Cubic MoCr4Al from first principles

This crystal was derived from WCr4Al (F-43m) by replacing W by Mo.

The geometry is from r2SCAN (our DFT code, 500 eV cutoff) under symmetry constraints. Values from the hybrid HSE06 (our DFT code), PBEsol (our DFT code) and the machine-learned potential PET-OMat-S follow a separate relaxation.

Computing times, on virtual CPUs of a shared Intel Xeon server
Method | k-points | One run
r2SCAN (our DFT code) | 9×9×9 | 55 s on 1 CPU
r2SCAN (VASP) | 9×9×9 | not given
PBEsol (our DFT code) | 9×9×9 | 23 s on 1 CPU
MGGAC (VASP) | 9×9×9 | not given
revTPSS (VASP) | 9×9×9 | not given
HSE06 (our DFT code) | 7×7×7 | 1.7 min on 2 CPUs
RPA@PBEsol (VASP) | n/a | not given
PET-OMat-S | n/a | under 1 s on 1 CPU
PBEsol+DMFT (w2dynamics) | 16×16×16 | not given
One run is the wall time to compute the 6-atom cell from scratch, at fixed geometry with those k-points, plus any analysis of its bands, orbitals and charges, which differs between methods. The RPA's time for a cell covers about twenty starts of its program, on the primitive cell and several k-meshes, which count as one run. DMFT's k-points and times are for primitive cells, which can have fewer atoms, and one run covers its bands and all the iterations of its loop.

The properties listed below are for a state with no moment on Cr. HSE06 tends to make a metal's bands too wide and its moments too large, so a GGA is often nearer to measurement. The density of states is a broadened average over interpolated bands, and can be 20% or more from the value at the Fermi level itself.

The crystal is cubic (F-43m). Its primitive cell in extended XYZ format, in Å:
6
Lattice="0 3.3613 3.3613 3.3613 0 3.3613 3.3613 3.3613 0" pbc="T T T"
Al 5.042 5.042 5.042
Cr 4.2 2.522 4.2
Cr 4.2 4.2 2.522
Cr 2.522 2.522 2.522
Cr 2.522 4.2 4.2
Mo 0 0 0

Property | r2SCAN | HSE06 | PBEsol | PET-OMat-S
Formation energy (eV/atom) | 0.123 | 0.662 | −0.056 | −0.047
Volume per atom (Å³) | 12.66 | 12.42 | 12.48 | 12.90
Bulk modulus (GPa) | n/a | n/a | n/a | 224
Density of states at E_F (states/eV per atom) | 0.55 | 0.39 | 0.62 | n/a
Highest phonon at Γ (cm⁻¹) | n/a | n/a | 427 | 402

It has no band gap in r2SCAN, and the states at the Fermi level are mainly Cr d. It has none in HSE06 either. Dynamical mean-field theory (PBEsol+DMFT in w2dynamics; U = 4.5 eV and J = 0.7 eV on Cr d; U = 3.2 eV and J = 0.53 eV on Mo d) describes the paramagnet at 600 K. Such results depend on U and J. The paramagnet is a Fermi liquid. It has a mass enhancement of 1.2 and no large unscreened d moment.

At 0 K, PBEsol finds no imaginary vibration at the zone centre. In r2SCAN it is unstable against its elements. The RPA's numerical error is about 5 meV per atom in a crystal with a clear gap and 15 in one without (40 in a magnetic metal), or at times three times that, so it doesn't resolve smaller differences. Its formation energies count from magnetic elements whose own energies can be 0.1 to 0.2 eV per atom off. In RPA@PBEsol (VASP), at the r2SCAN geometry and so with some strain energy, this crystal's formation energy from the elements is −0.009 eV/atom.